Relaxed structures from a DFT study of interstitial P in BaTiO3 (P4mm)

They can include metastable forms and reference structures, such as a clean host or a free molecule. Learned potentials proposed many of the starting structures, and made any amorphous part.

A periodic cell (Ba26O78PTi26, charge +5), relaxed in r2SCAN:
131
Lattice="11.9159 3.972 0 0 11.9159 -4.1134 3.972 0 12.3402" pbc="T T T"
Ti 1.97 9.909 -2.201
Ti 5.896 10.001 -2.207
Ti 9.869 10.035 -2.19
Ti 9.91 13.898 -2.165
O 2.045 7.922 -2.062
O 3.992 9.927 -2.063
O 1.979 11.902 -2.061
O 5.955 11.896 -2.064
O 0.041 5.984 -2.044
O 5.953 7.946 -2.024
O 7.967 9.903 -2.036
O 9.929 11.91 -2.036
O 7.933 13.873 -2.008
O 11.926 13.871 -2.046
Ba 3.965 7.955 -0.051
Ba 3.957 11.904 -0.081
Ba 7.876 11.909 -0.072
Ba 11.919 11.9 -0.075
Ba 3.937 3.978 0.008
O 2.031 9.898 0.022
O 9.877 13.854 0.002
O 1.965 1.995 0.069
O 5.946 2.035 0.053
O 5.919 5.91 0.079
O 2.031 5.993 0.099
O 10.126 6.084 0.122
Ba 7.894 8.089 0.115
Ba 12.033 8.082 0.089
O 9.926 9.937 0.108
O 5.928 9.953 0.111
Ba 7.89 3.911 0.338
Ti 2.007 9.862 1.838
Ti 9.804 13.802 1.81
Ti 1.951 1.975 1.911
Ti 5.878 2.006 1.938
Ti 1.996 5.976 1.944
Ti 5.891 6.022 1.939
Ti 9.901 9.95 1.945
O 11.926 13.761 1.885
Ti 5.902 10.005 1.958
O 2.001 11.925 2.001
O 7.922 13.864 2.034
O 3.977 1.96 2.059
O 5.92 3.942 2.119
O 2.017 3.99 2.066
O 9.944 3.99 2.082
O 3.986 5.97 2.106
O 7.986 5.978 2.067
Ti 9.914 6.012 2.133
O 11.943 5.977 2.122
O 2.029 7.948 2.088
O 5.944 7.926 2.077
O 9.933 7.964 2.118
O 3.955 9.926 2.082
O 7.93 9.956 2.11
O 11.937 9.954 2.081
O 5.899 11.919 2.112
O 9.897 11.915 2.065
Ba 11.901 3.927 3.978
Ba 11.917 7.973 4.05
Ba 7.918 11.909 4.046
Ba 11.923 11.879 4.012
O 2.005 1.998 4.11
Ba 3.968 3.988 4.052
Ba 7.882 3.968 4.084
O 9.916 5.989 4.124
Ba 3.958 7.961 4.072
Ba 7.881 7.98 4.068
Ba 3.914 11.913 4.074
O 5.89 1.965 4.22
O 5.95 5.969 4.196
O 9.93 9.943 4.197
O 13.903 9.916 4.222
O 5.896 9.96 4.206
O 9.913 13.881 4.234
O 13.847 13.945 4.259
Ti 13.857 5.925 5.883
O 9.835 3.97 6.047
Ti 5.902 5.989 6.032
Ti 9.87 5.957 6.014
Ti 9.904 9.853 6.023
Ti 5.933 9.976 6.047
Ti 5.877 2.005 6.053
O 11.915 5.945 6.11
Ti 13.875 9.863 6.051
Ti 10.006 13.686 6.063
Ti 13.859 13.739 6.083
O 5.959 3.966 6.192
O 3.97 5.942 6.195
O 7.965 5.991 6.17
O 9.935 7.942 6.157
O 13.88 7.906 6.239
O 5.909 7.965 6.182
O 7.93 9.923 6.17
O 11.914 9.938 6.191
O 3.894 10.039 6.214
O 5.994 11.947 6.195
O 9.891 11.893 6.192
O 13.923 11.904 6.19
O 11.898 13.767 6.24
O 3.905 1.997 6.268
Ba 11.781 3.692 7.581
Ba 7.94 3.972 8.115
Ba 7.891 7.967 8.124
Ba 11.891 7.987 8.145
Ba 4.004 4.011 8.156
Ba 3.972 7.954 8.166
Ba 3.993 11.885 8.237
Ba 7.914 11.915 8.173
Ba 11.895 11.896 8.206
O 5.985 2.005 8.318
O 5.964 5.944 8.3
O 9.958 6.009 8.315
O 5.949 9.93 8.294
O 9.921 9.916 8.301
O 13.902 9.94 8.314
O 13.88 13.895 8.329
O 13.138 5.586 8.79
O 10.959 4.276 9.999
P 12.345 4.943 9.973
Ti 5.872 5.965 10.139
O 3.995 1.952 10.243
Ti 6.09 2.025 10.153
Ti 9.796 6.147 10.165
O 8.011 2.108 10.317
O 5.946 3.973 10.319
O 8.026 5.843 10.289
O 14.034 8.029 10.319
O 13.476 4.08 10.562
Ti 14.226 6.306 10.672
O 12.054 6.182 10.802

A periodic cell (Ba12O36PTi12, charge +5), relaxed in r2SCAN:
61
Lattice="-3.972 -7.944 -4.1134 3.972 -7.944 4.1134 -7.944 3.972 4.1134" pbc="T T T"
Ti -5.857 -5.815 -2.131
O -4.04 -9.836 -1.979
O -2.005 -7.892 -1.967
O -4.028 -5.987 -1.994
O -2.01 -3.952 -1.998
O -2.042 -11.88 -1.923
Ba -0.006 -11.892 0.032
Ba -4.009 -7.921 0.016
Ba -7.965 -3.997 0.032
Ba -3.985 -3.934 -0.035
O -2.059 -9.921 0.118
O -2.026 -5.907 0.097
O -2.057 -13.931 0.184
O -5.994 -9.894 0.193
O -9.929 -5.958 0.166
O -5.987 -5.955 0.186
O -5.941 -1.948 0.173
O -2.032 -1.938 0.163
Ba -7.93 -7.912 0.65
Ti -2.055 -9.902 1.918
Ti -2.013 -5.949 1.902
O -0.037 -9.956 2.046
Ti -5.905 -9.918 2.033
O -2.051 -7.928 2.041
Ti -9.918 -5.905 2.018
Ti -5.867 -5.942 2.037
Ti -6.096 -2.095 1.984
Ti -1.876 -2.092 1.971
Ti -9.946 -1.992 1.966
O -2.084 -11.936 2.126
O -3.988 -9.939 2.149
O 1.985 -7.928 2.071
O -3.978 -5.918 2.133
O -0.053 -5.914 2.06
O -5.891 -3.911 2.141
O -2.07 -3.918 2.117
O -7.928 -1.916 2.125
O -5.91 -11.936 2.154
O -7.969 -9.944 2.202
O -5.922 -7.923 2.216
O -7.98 -5.89 2.203
O -3.99 -1.583 2.169
O -5.598 0.02 2.171
P -3.993 0.02 2.161
O -2.387 0.02 2.18
O -3.993 1.623 2.188
Ba -0.033 -7.943 3.627
Ba -3.97 -7.933 4.097
Ba 3.943 -7.925 4.098
Ba -7.96 -3.964 4.082
Ba -0.022 -3.98 4.078
Ba -3.989 -3.923 4.148
Ba -7.926 0.008 4.128
O -5.937 -5.936 4.22
O -5.926 -1.921 4.236
O -5.958 -9.935 4.262
O -1.973 -5.962 4.301
Ti -5.997 -6.008 6.034
Ti -2.138 -5.817 6.104
Ti -5.962 -1.996 6.077
O -3.964 -5.998 6.242

A periodic cell (Ba12O36PTi12, charge +5), relaxed in r2SCAN:
61
Lattice="-3.972 -7.944 -4.1134 3.972 -7.944 4.1134 -7.944 3.972 4.1134" pbc="T T T"
O -3.955 -9.856 -2.101
O -1.849 -7.997 -1.901
Ti -6.104 -6.005 -1.841
O -3.821 -6.294 -1.655
Ti -1.672 -6.232 -1.636
Ba -3.963 -11.867 -0.015
O -5.956 -9.913 0.04
O -5.963 -5.952 0.013
Ba -8 -3.92 -0.032
O -2.011 -2.051 0
Ba -3.972 -8.061 0.133
O -1.821 -5.935 0.136
Ba -3.962 -3.937 0.06
O -5.942 -1.928 0.087
O -2.058 -9.899 0.192
O -0.987 -13.554 0.525
P 0.413 -13.461 1.183
O 1.249 -12.261 1.777
Ti -9.988 -5.929 1.804
Ti -6.011 -9.918 1.85
Ti -5.878 -5.856 1.946
O -7.947 -5.835 1.862
Ti -1.97 -2.038 1.914
Ti -5.863 -1.928 1.91
O -3.93 -13.843 1.992
Ti -2.017 -10.023 2.026
O -3.978 -5.914 2.038
O -2.021 0.082 1.995
O 0.014 -9.861 2.064
O -5.97 -7.938 2.065
O -1.989 -7.861 2.141
O 1.985 -7.918 2.078
O -5.954 -3.942 2.052
O -1.944 -3.896 2.087
O -3.96 -1.961 2.065
O -7.918 -1.885 2.061
O -5.926 0.047 2.069
O -1.967 -11.876 2.209
O -4.054 -9.944 2.169
Ti -1.908 -6.029 2.169
O 0.07 -5.947 2.204
Ba -8.008 -7.416 3.669
Ba -3.959 -3.951 4.031
Ba -3.974 0.017 4.041
Ba -4.055 -7.951 4.065
Ba -0.008 -7.948 4.114
O -2.016 -5.938 4.141
O -5.993 -1.966 4.124
Ba -7.926 0.036 4.108
O -5.993 2.031 4.1
O -5.934 -5.896 4.177
Ba -7.874 -4.007 4.183
O -6.429 -10.073 4.389
Ti -5.915 -1.891 5.899
Ti -2.098 -5.955 6.038
O -4.034 -6.079 6.149
Ti -6.046 -5.782 6.06
O -4.031 -1.946 6.118
O -6.006 0.044 6.105
O -2.066 -3.984 6.165
Ba -4.071 -4.164 8.059

A periodic cell (Ba12O36PTi12, charge +3), relaxed in r2SCAN:
61
Lattice="-3.972 -7.944 -4.1134 3.972 -7.944 4.1134 -7.944 3.972 4.1134" pbc="T T T"
Ti -5.994 -5.962 -2.188
Ti -2.101 -5.811 -2.061
O -5.933 -7.882 -2.032
O -2.006 -3.944 -1.97
O -4.006 -5.858 -1.95
O -4.016 -9.698 -1.781
O -2.226 -7.885 -1.754
P -2.557 -9.357 -1.422
Ba -3.994 -11.931 0.041
Ba -0.03 -3.974 -0.025
Ba -7.973 -3.916 -0.033
Ba -4.017 -3.93 0.016
O -5.999 -1.968 0.048
O -1.96 -13.892 0.098
Ba -0.011 -11.897 0.083
O -2.24 -9.684 0.058
Ba -0.007 -7.905 0.067
O -1.999 -5.897 0.148
O -1.932 -1.969 0.104
O -5.952 -9.918 0.157
Ba -4.174 -7.718 0.241
O -6.043 -5.878 0.182
Ti -9.201 -6.627 1.422
Ti -2.062 -2.036 1.922
Ti -5.992 -9.928 1.991
Ti -1.931 -5.964 2.008
Ti -5.904 -5.894 2.033
Ti -6.085 -1.989 2.049
O -3.924 -1.999 2.038
O -3.957 -13.885 2.06
O -5.958 -11.89 2.113
O -2.031 -11.805 2.071
O -7.962 -9.933 2.105
O -0.039 -9.884 2.092
O -2.016 -7.878 2.145
O 1.992 -7.942 2.121
O 0.012 -5.967 2.096
O 1.973 -4.1 2.146
O -5.953 -3.893 2.133
O -1.899 -3.897 2.12
O -7.961 -2.001 2.13
O -5.953 -0.023 2.061
O -4.006 -9.87 2.177
O -6.024 -7.883 2.165
O -3.988 -5.872 2.155
Ti -2.05 -9.903 2.251
O -7.846 -5.826 2.256
Ba -3.796 -0.192 3.797
O -5.882 1.932 3.995
Ba -4.02 -7.905 4.135
Ba -0.008 -7.926 4.095
Ba -3.942 -3.974 4.099
O -1.98 -5.927 4.188
O -5.938 -1.981 4.18
O -6.01 -9.934 4.334
O -5.962 -5.913 4.267
Ti -2.006 -5.96 6.043
Ti -5.968 -5.918 6.092
Ti -5.925 -2.078 6.068
O -3.975 -5.952 6.209
Ba -3.969 -3.956 8.199

A periodic cell (Ba12O36PTi12, charge +5), relaxed in HSE06:
61
Lattice="-3.972 -7.944 -4.1134 3.972 -7.944 4.1134 -7.944 3.972 4.1134" pbc="T T T"
Ti -2.148 -5.818 -2.175
O -5.879 -7.937 -2.083
Ti -6.014 -6.084 -2.141
O -4.022 -5.858 -1.995
O -2.039 -8.12 -1.948
Ba -4.007 -7.972 -0.119
Ba -0.085 -11.873 -0.046
O -2.029 -5.99 -0.021
O -9.934 -5.873 -0.038
Ba -4.008 -3.966 -0.044
O -2.023 -1.949 0.018
O -5.725 -1.832 0.094
O -1.996 -13.805 0.203
O -5.898 -9.853 0.212
O -5.98 -5.987 0.158
Ba -8.037 -4.004 0.375
O -2.765 -10.345 0.615
Ti -10.049 -5.972 1.74
O -4.942 -11.67 1.794
P -3.566 -10.998 1.787
O 0.127 -6.043 1.836
Ti -2.148 -5.934 1.757
Ti -2.051 -1.99 1.799
Ti -6.03 -5.968 1.942
O -2.054 -4.01 1.902
O -0.001 -9.934 1.99
Ti -6.093 -9.729 1.985
O -1.883 -7.869 2.042
O -3.936 -6.005 2.024
O -5.892 -3.933 2.049
O 0.012 -2.072 1.962
Ti -5.973 -2.04 2.048
O -9.921 -0.023 2.045
O -7.927 -5.984 2.137
O -7.815 -1.98 2.055
O -3.867 -1.95 2.087
O -5.947 0.021 2.094
O -3.943 1.819 2.124
O -5.966 -7.924 2.173
O -2.426 -11.842 2.392
Ti -1.681 -9.582 2.41
O -3.859 -9.76 2.621
Ba -0.116 -4.227 3.459
Ba -7.993 0.005 3.939
Ba -7.947 -3.962 4.017
Ba -3.887 -3.972 4
Ba 3.93 -7.897 4.078
Ba 0.146 -7.811 4.087
O -5.859 -2.014 4.056
Ba -3.941 -0.015 4.053
O -6.042 -9.991 4.247
Ba -3.996 -7.812 4.199
O -5.917 -5.893 4.212
O -1.959 -5.958 4.262
Ti -5.972 -1.985 5.861
Ti -5.819 -5.816 6.007
Ti -1.866 -6.148 6.058
O -5.895 -0.052 6.077
O -3.934 -5.849 6.189
O -5.915 -3.951 6.161
O -3.902 -2.078 6.183

A periodic cell (Ba12O36PTi12, charge +4, net moment 1 μB), relaxed in HSE06:
61
Lattice="-3.972 -7.944 -4.1134 3.972 -7.944 4.1134 -7.944 3.972 4.1134" pbc="T T T"
Ti -6.067 -5.861 -2.181
P -3.963 -7.936 -2.147
O -7.889 -6.039 -2.02
O -2.066 -4.027 -2.03
O -3.962 -9.57 -1.883
O -5.601 -7.938 -1.883
O -2.325 -7.94 -1.874
O -3.963 -6.306 -1.859
Ba -7.968 -3.975 -0.071
Ba -3.97 -11.873 -0.006
Ba -7.903 -7.942 -0.032
Ba -0.042 -7.935 -0.034
Ba -3.97 -4.017 -0.01
O -5.924 -9.901 0.139
O -9.951 -5.937 0.144
O -5.936 -2.016 0.147
O -1.952 -13.922 0.168
O -1.977 -9.944 0.211
O -5.967 -5.945 0.202
O -1.969 -5.938 0.209
O -1.948 -1.971 0.162
Ba -3.948 -7.907 0.544
Ti -5.952 -9.91 1.912
Ti -9.827 -6.062 1.912
Ti -2.08 -2.089 1.939
Ti -5.957 -1.974 1.92
Ti -9.832 -1.883 1.916
Ti -1.948 -9.944 1.979
Ti -1.877 -5.959 1.992
Ti -5.936 -5.873 1.983
O -1.917 -11.973 2.138
O 0.017 -9.967 2.128
O -8.014 -5.889 2.115
O 0.018 -5.93 2.109
O -5.953 -3.945 2.141
O -1.899 -3.908 2.131
O 1.911 -3.923 2.08
O -7.992 -2.032 2.079
O -3.92 -1.942 2.103
O -5.955 -0.021 2.071
O -3.95 -9.956 2.159
O -5.981 -7.969 2.154
O -1.93 -7.941 2.169
O -3.993 -5.911 2.178
Ba -7.961 -7.983 4.019
Ba 0.036 -7.957 4.045
Ba -3.973 -3.976 4.03
Ba -7.946 0.038 4.022
Ba -3.966 -7.937 4.082
O -6.039 -5.99 4.2
O -1.928 -5.974 4.19
O -6.001 -1.936 4.184
O -6.011 -9.981 4.271
Ti -5.995 -1.978 5.947
Ti -6.057 -5.967 5.961
Ti -2.002 -6.014 5.965
O -3.964 -6.042 6.079
O -6.036 -3.977 6.075
O -1.93 -4.013 6.127
O -4.016 -1.94 6.11
Ba -3.993 -4.001 7.55

A periodic cell (Ba12O36PTi12, charge +3), relaxed in HSE06:
61
Lattice="-3.972 -7.944 -4.1134 3.972 -7.944 4.1134 -7.944 3.972 4.1134" pbc="T T T"
Ba -3.987 -7.949 -4.072
Ti -5.922 -5.914 -2.204
O -3.99 -9.948 -1.998
O -3.9 -6.049 -2.045
O -1.941 -8.055 -1.915
Ti -1.923 -5.961 -1.857
Ba -3.896 -7.95 -0.036
Ba 0.014 -7.979 0.024
Ba -3.933 -3.986 -0.005
Ba -0.024 -3.935 -0.012
O -1.979 -13.892 0.128
Ba 0.007 -11.902 0.104
O -1.975 -6.005 0.062
O -1.974 -2.014 0.097
O -2.005 -10.016 0.228
O -5.898 -6.062 0.234
O -9.932 -5.978 0.191
Ba -7.731 -4.205 0.229
O -5.94 -2.046 0.174
Ti -6.64 -9.244 1.428
Ti 1.846 -5.86 1.929
Ti -1.972 -1.883 1.932
Ti -1.837 -9.919 2.026
Ti -5.933 -5.959 2.03
Ti -9.945 -5.948 1.988
Ti -2.033 -5.889 2.022
Ti -5.929 -2.067 1.961
O 0.018 -9.995 2.135
O 1.976 -8.008 2.113
O -3.91 -5.992 2.146
O -0.026 -6.008 2.121
O -1.988 -4.079 2.085
O 1.941 -4.01 2.133
O -4.012 -1.974 2.104
O -9.884 -0.153 2.086
O -6 0.048 2.053
O -1.989 -0.046 2.063
O -3.965 1.959 2.062
O -1.902 -12.032 2.176
O -2.017 -8.072 2.161
O -7.889 -6.039 2.163
O -5.908 -4.005 2.17
O -7.918 -2.056 2.164
O -5.755 -11.993 2.35
O -5.868 -7.872 2.26
O -3.914 -10.234 2.369
P -5.387 -10.535 2.698
Ba -4.174 0.18 3.788
O -2.054 -1.949 4.01
Ba 0.02 -7.951 4.065
Ba -4.011 -3.976 4.056
Ba 0.018 -3.966 4.075
O -5.713 -10.228 4.176
Ba -3.947 -7.963 4.17
O -1.991 -5.915 4.217
O -5.986 -1.949 4.242
O -5.916 -5.972 4.295
Ti -1.995 -6.049 6.008
Ti -5.889 -5.852 6.098
O -3.918 -5.906 6.224
O -4.122 -2.006 6.242

A periodic cell (Ba12O36PTi12, charge +2, net moment 1 μB), relaxed in HSE06:
61
Lattice="-3.972 -7.944 -4.1134 3.972 -7.944 4.1134 -7.944 3.972 4.1134" pbc="T T T"
O -3.544 -5.862 -2.435
Ti -6.171 -5.912 -2.207
O -2.062 -11.781 -2.111
O -3.974 -9.849 -2.058
O -5.92 -7.864 -2.014
O -7.955 -5.951 -2.04
O -1.916 -7.97 -1.866
O -1.918 -3.879 -1.717
Ti -1.672 -6.213 -1.531
Ba -0.433 -11.606 -0.201
O -5.983 -9.895 0.028
Ba -4.04 -7.947 0.025
O -9.968 -5.846 0.025
Ba -7.884 -3.978 -0.032
Ba -4.001 -3.946 -0.005
Ba 0.016 -3.925 0.045
O -2.025 -13.846 0.097
Ba 0.085 -8.066 0.13
O -5.905 -5.953 0.099
O -2.092 -9.82 0.206
O -2.013 -5.981 0.22
O -5.983 -1.995 0.154
O -2.03 -1.936 0.176
Ti -6.086 -9.828 1.843
Ti -10.031 -5.927 1.824
Ti -6.004 -5.888 1.924
Ti 1.88 -10.057 1.989
O -7.977 -9.872 2.05
Ti -2.127 -9.852 2.018
O -7.941 -5.928 2.008
Ti -5.898 -1.889 1.969
Ti -2.029 -1.939 1.969
O -1.97 -11.956 2.118
O -3.977 -9.924 2.114
O 0.013 -9.938 2.138
O -5.968 -8.005 2.07
O 1.965 -7.88 2.097
O -3.95 -5.977 2.139
O -0.01 -5.93 2.115
O -5.936 -4.047 2.125
O -1.995 -3.957 2.128
O -3.975 -1.97 2.117
O -5.966 -0.051 2.1
O -1.989 -7.949 2.184
Ti -2.034 -5.906 2.178
O -7.868 -2.055 2.221
O -6.02 -10.442 3.825
Ba 3.793 -7.987 4.023
Ba -3.929 -7.869 4.094
Ba -0.03 -7.935 4.069
O -2 -5.983 4.144
Ba -4.05 -3.962 4.076
Ba -0.061 -3.908 4.058
Ba -4.018 0.045 4.06
O -5.981 -1.981 4.239
O -6.006 -6.061 4.279
P -6.429 -9.274 4.752
O -2.006 -4.044 5.994
Ti -6.025 -2.046 6.043
Ti -2.113 -5.828 6.061
O -3.942 -5.942 6.188

A periodic cell (Ba12O36PTi12, charge +1), relaxed in HSE06:
61
Lattice="-3.972 -7.944 -4.1134 3.972 -7.944 4.1134 -7.944 3.972 4.1134" pbc="T T T"
O -3.595 -5.891 -2.392
Ti -6.144 -5.909 -2.209
O -3.968 -9.857 -2.051
O -5.923 -7.86 -2.006
O -7.94 -5.951 -2.036
O -1.892 -8.001 -1.88
O -1.915 -3.832 -1.707
Ti -1.665 -6.23 -1.557
Ba -0.381 -11.632 -0.178
O -5.983 -9.893 0.03
Ba -4.044 -7.942 0.005
O -9.964 -5.859 0.037
Ba -7.903 -3.965 -0.038
Ba -3.996 -3.947 -0.027
Ba 0.012 -3.919 0.042
O -2.033 -13.845 0.094
Ba 0.088 -8.058 0.127
O -5.898 -5.938 0.091
O -2.09 -9.822 0.202
O -2.072 -5.931 0.243
O -5.991 -1.986 0.157
O -2.037 -1.928 0.189
Ti -10.017 -5.936 1.835
Ti -6.096 -9.815 1.87
Ti -5.992 -5.883 1.921
Ti 1.887 -10.04 1.993
Ti -2.125 -9.853 2.008
O -5.966 -7.986 2.039
O -7.933 -5.94 2.008
O 1.915 -3.858 2.014
Ti -2.036 -1.958 1.988
Ti -5.906 -1.893 1.972
O -1.98 -11.94 2.116
O -3.977 -9.908 2.116
O 0.003 -9.921 2.141
O 1.961 -7.866 2.107
Ti -2.036 -5.919 2.129
O -0.021 -5.925 2.109
O -5.929 -4.039 2.118
O -2 -3.942 2.144
O -3.973 -1.966 2.124
O -5.963 -0.049 2.106
O -1.993 -7.941 2.171
O -3.973 -5.978 2.16
O -7.829 -2.068 2.281
O -6.067 -10.518 3.744
Ba 3.785 -7.989 4.041
Ba -3.957 -7.868 4.1
Ba -0.032 -7.93 4.072
O -2.002 -6.008 4.149
Ba -4.042 -3.961 4.078
Ba -0.061 -3.908 4.059
Ba -4.009 0.051 4.057
O -5.97 -1.977 4.241
O -6.009 -6.026 4.273
P -6.382 -9.355 4.782
O -1.991 -4.063 5.948
Ti -2.104 -5.836 6.036
Ti -6.016 -2.025 6.042
O -4.018 -1.914 6.143
O -3.944 -5.932 6.19

A periodic cell (Ba12O36PTi12, net moment 1 μB), relaxed in HSE06:
61
Lattice="-3.972 -7.944 -4.1134 3.972 -7.944 4.1134 -7.944 3.972 4.1134" pbc="T T T"
Ti -5.942 -6.031 -2.197
O -5.946 -7.899 -2.003
O -7.9 -5.966 -2.024
O -3.933 -5.954 -1.959
O -1.972 -8.064 -1.837
Ti -1.974 -5.854 -1.832
O -1.976 -3.824 -1.493
Ba -0.178 -11.858 -0.115
Ba -3.968 -7.945 -0.062
Ba -7.74 -4.14 -0.027
Ba -4.032 -3.951 0.032
Ba -0.195 -0.165 -0.044
O -1.95 -13.928 0.11
O -1.979 -9.965 0.119
O -5.927 -5.994 0.147
O -1.991 -6.001 0.124
O -9.904 -5.888 0.105
O -6.002 -2.009 0.153
O -2.048 -1.893 0.179
Ti -5.999 -9.851 1.711
Ti -2.057 -9.985 1.92
Ti -9.943 -5.862 1.942
Ti 1.888 -10.009 2.003
O -3.95 -9.934 1.965
O -5.964 -8.04 1.998
Ti -5.94 -5.957 1.957
Ti -1.928 -6.006 1.978
Ti -2.028 -2.074 1.979
Ti -5.983 -1.919 1.973
O -1.97 -11.901 2.096
O 0 -9.932 2.111
O -1.973 -7.94 2.098
O 1.975 -7.94 2.1
O -7.928 -6.022 2.09
O -3.988 -5.997 2.126
O -0.048 -5.976 2.083
O -5.981 -4.068 2.126
O 1.97 -4.062 2.063
O -2.005 -3.986 2.068
O -4.006 -2.016 2.114
O 0.003 -2.014 2.061
O -5.949 -0.068 2.094
O -7.983 -1.999 2.177
P -5.946 -10.262 4.048
Ba -3.802 -7.852 4.044
Ba 0.022 -4.008 4.032
O -1.982 -2.01 4.01
Ba -4.015 0.042 4.02
Ba -0.009 -7.952 4.078
Ba -7.915 -4.031 4.104
Ba -4.031 -4.029 4.058
Ba -7.87 0.044 4.14
O -1.949 -5.96 4.194
O -5.997 -2.024 4.186
O -5.966 -6.064 4.301
O -5.955 -8.85 4.722
Ti -2.007 -5.836 6.048
Ti -5.92 -2.007 5.994
O -3.979 -2.018 6.029
O -1.958 -4.01 6.092
O -3.89 -5.966 6.208

A periodic cell (Ba12O36PTi12, charge -1), relaxed in HSE06:
61
Lattice="-3.972 -7.944 -4.1134 3.972 -7.944 4.1134 -7.944 3.972 4.1134" pbc="T T T"
Ti -5.926 -6.022 -2.188
O -5.957 -7.899 -1.983
O -7.916 -5.966 -2.024
O -1.971 -8.058 -1.862
O -3.967 -5.939 -1.933
Ti -1.976 -5.832 -1.864
O -1.978 -3.808 -1.422
Ba -0.159 -11.901 -0.143
Ba -3.976 -7.959 -0.069
Ba -7.788 -4.104 -0.035
Ba -4.043 -3.94 0.036
Ba -0.154 -0.146 -0.041
O -1.953 -13.935 0.116
O -1.929 -9.976 0.065
O -5.924 -6.005 0.149
O -1.999 -6.016 0.126
O -9.896 -5.911 0.11
O -6.009 -2.013 0.17
O -2.065 -1.875 0.204
Ti -5.975 -9.898 1.774
O -3.884 -9.935 1.85
Ti -2.047 -9.985 1.877
Ti 1.892 -10.009 2.005
O -5.96 -8.05 2.017
Ti -5.938 -5.974 1.954
Ti -1.927 -6.007 1.956
Ti -9.936 -5.868 1.958
Ti -2.033 -2.063 2.003
Ti -5.999 -1.924 1.998
O -1.972 -11.909 2.085
O 0.015 -9.944 2.11
O -1.957 -7.958 2.08
O 1.966 -7.947 2.097
O -7.92 -6.029 2.08
O -3.99 -6.009 2.121
O -0.067 -5.983 2.086
O -5.977 -4.071 2.126
O 1.954 -4.07 2.057
O -2.014 -3.995 2.062
O -4.017 -2.015 2.128
O 0.005 -2.01 2.077
O -5.945 -0.046 2.1
O -7.972 -1.985 2.197
P -5.943 -10.163 4.034
Ba -3.806 -7.899 4.022
Ba 0.014 -4.011 4.024
O -1.983 -2.023 4.02
Ba -3.997 0.022 4.036
Ba -0.011 -7.96 4.077
Ba -7.915 -4.035 4.091
Ba -4.017 -4.035 4.058
O -1.955 -5.955 4.214
O -6.036 -2.029 4.155
Ba -7.867 0.056 4.156
O -5.958 -6.05 4.302
O -5.956 -8.744 4.794
O -4.041 -2.016 5.946
Ti -5.898 -2.018 5.972
Ti -2.006 -5.867 6.059
O -1.965 -3.993 6.125
O -3.895 -5.969 6.219

A periodic cell (Ba12O36PTi12, charge +5), relaxed in DD-RSH-CAM:
61
Lattice="-3.972 -7.944 -4.1134 3.972 -7.944 4.1134 -7.944 3.972 4.1134" pbc="T T T"
Ti -2.167 -5.804 -2.173
O -5.883 -7.946 -2.086
Ti -6.022 -6.09 -2.114
O -2.042 -8.16 -1.956
O -4.02 -5.865 -1.992
Ba -4.005 -7.989 -0.125
O -9.945 -5.88 -0.059
Ba -0.097 -11.862 -0.048
O -2.032 -5.994 -0.044
Ba -4.02 -3.961 -0.045
O -2.027 -1.945 0.006
O -5.712 -1.82 0.096
O -2.003 -13.797 0.247
O -5.896 -9.843 0.248
O -5.972 -5.996 0.152
Ba -8.048 -4.005 0.38
O -2.765 -10.351 0.646
Ti -10.063 -5.987 1.714
Ti -2.15 -5.931 1.729
O -4.926 -11.647 1.807
P -3.556 -10.993 1.811
O 0.14 -6.034 1.827
Ti -2.051 -1.989 1.776
Ti -6.031 -5.969 1.934
O -2.044 -4.019 1.888
O 0.004 -2.084 1.946
O -0.011 -9.913 1.997
Ti -6.095 -9.717 2.005
O -1.881 -7.851 2.049
O -3.928 -5.999 2.007
O -5.895 -3.941 2.037
O -7.797 -1.982 2.048
Ti -5.966 -2.038 2.041
O -7.878 -10 2.074
O -7.918 -5.992 2.116
O -3.852 -1.966 2.081
O -5.94 0.004 2.101
O -3.945 1.809 2.136
O -5.961 -7.918 2.181
O -2.434 -11.844 2.408
Ti -1.684 -9.558 2.421
O -3.831 -9.761 2.642
Ba -0.12 -4.23 3.465
Ba -8 -0.006 3.933
Ba -7.945 -3.965 4.005
Ba -3.878 -3.975 3.993
O -5.852 -2.02 4.045
Ba 3.922 -7.885 4.076
Ba 0.15 -7.797 4.082
Ba -3.929 -0.028 4.053
Ba -4.001 -7.801 4.2
O -5.919 -5.889 4.215
O -6.05 -9.986 4.251
O -1.959 -5.952 4.298
Ti -5.968 -1.985 5.838
Ti -5.825 -5.804 6.004
Ti -1.86 -6.173 6.075
O -5.901 -0.052 6.066
O -5.966 -7.971 6.152
O -3.952 -5.867 6.193
O -5.907 -3.941 6.151
